Tetragonal CoPd3Si4 from first principles

This crystal was derived from PtNi3Si4 (Pmm2; itself made from NiSi by substitution) by replacing Ni by Pd, then replacing Pt by Co.

We optimised the atoms and lattice with plane-wave PBE in VASP, keeping the symmetry. For comparison we relaxed it with the machine-learned potential SevenNet-l3i5.

Computing times, on virtual CPUs of a shared server
Method | k-points | One run
PBE (VASP) | 11×11×4 | 89 s on 1 CPU
SevenNet-l3i5 | n/a | under 1 s on 1 CPU
One run is the wall time to compute the 8-atom cell from scratch, at fixed geometry with those k-points, plus any analysis of its bands, orbitals and charges, which differs between methods.

The density of states is a broadened average over interpolated bands, and can be 20% or more from the value at the Fermi level itself. The properties listed below are for a state with no moment on Co.

The crystal is tetragonal (P4mm). Its primitive cell in POSCAR format:
CoPd3Si4
1.0
3.3026 0 0
0 3.3026 0
0 0 10.0209
Si Pd Co
4 3 1
Direct
0 0 0.0629
0.5 0.5 0.4246
0 0 0.5882
0.5 0.5 0.9151
0 0 0.3366
0.5 0.5 0.164
0.5 0.5 0.6714
0 0 0.8372

At 0 K, SevenNet-l3i5 finds it unstable against strain.

Property | Method and value
Formation energy (eV/atom) | PBE gives −0.463, SevenNet-l3i5 gives −0.417
Volume per atom (Å³) | PBE gives 13.66, SevenNet-l3i5 gives 13.77
Density of states at E_F (states/eV per atom) | PBE gives 0.24

It has no band gap in PBE.